Relaxed structures: In2S3

The amount of Cd in In2S3 was varied, by putting it in place of one In atom in cells of 20 and 10 atoms. In each cell the atoms and the lattice relaxed.

Cd substituting for In in In2S3 (R-3c), 12.5% Cd, relaxed in LDA (VASP):
20
Lattice="-3.26 5.6465 0 6.52 0 0 -3.26 1.8822 -11.6805" pbc="T T T"
In -3.26 5.646 -11.284
S -0.981 2.088 -10.232
S 1.942 3.752 -10.232
S -0.961 5.452 -10.232
In 3.26 1.882 -9.115
In 0 3.764 -8.38
S 1.314 1.891 -7.309
S -2.28 3.563 -7.309
S 0.965 5.839 -7.309
In -3.26 5.646 -6.248
Cd 3.26 1.882 -5.4
S -0.938 1.669 -4.375
S 2.284 3.999 -4.375
S -1.346 5.625 -4.375
In 0 3.764 -3.324
In -3.26 5.646 -2.55
S 0.967 2.088 -1.452
S -1.935 3.765 -1.452
S 0.968 5.44 -1.452
In 3.26 1.882 -0.397

Cd substituting for In in In2S3 (R-3c), 25% Cd, relaxed in LDA (VASP):
10
Lattice="-3.2585 5.6438 0 6.5169 0 0 -3.2585 -1.8813 -5.844" pbc="T T T"
Cd -3.258 1.881 -5.405
S 1.92 -0.03 -4.387
S -0.934 1.678 -4.387
S -4.245 3.996 -4.387
In 0 3.763 -3.296
In 0 0 -2.565
S 4.239 -0.205 -1.46
S 0.961 2.076 -1.46
S -1.942 3.774 -1.46
In 3.258 1.881 -0.411
